Relaxed structures: EuFe2As2

One point defect at a time was put into EuFe2As2: As vacancy; Fe-on-Eu antisite. The perfect cell has 25 atoms. Its lattice was held, and the atoms relaxed.

A neutral As vacancy in EuFe2As2 (I4/mmm), 25-atom cell, spin-polarized, relaxed in PBEsol (doubtful):
{"group": "I4", "cell": {"a": 8.79, "c": 10.362}, "sites": [["As", "2a", 0, 0, 0.3695], ["As", "8c", 0.1002, 0.3005, 0.8654], ["As", "8c", 0.108, 0.3023, 0.1405], ["Eu", "2a", 0, 0, 0.0047], ["Eu", "8c", 0.101, 0.2994, 0.4977], ["Fe", "4b", 0, 0.5, 0.2514], ["Fe", "8c", 0.0883, 0.8246, 0.7424], ["Fe", "8c", 0.0964, 0.7978, 0.2504]]}
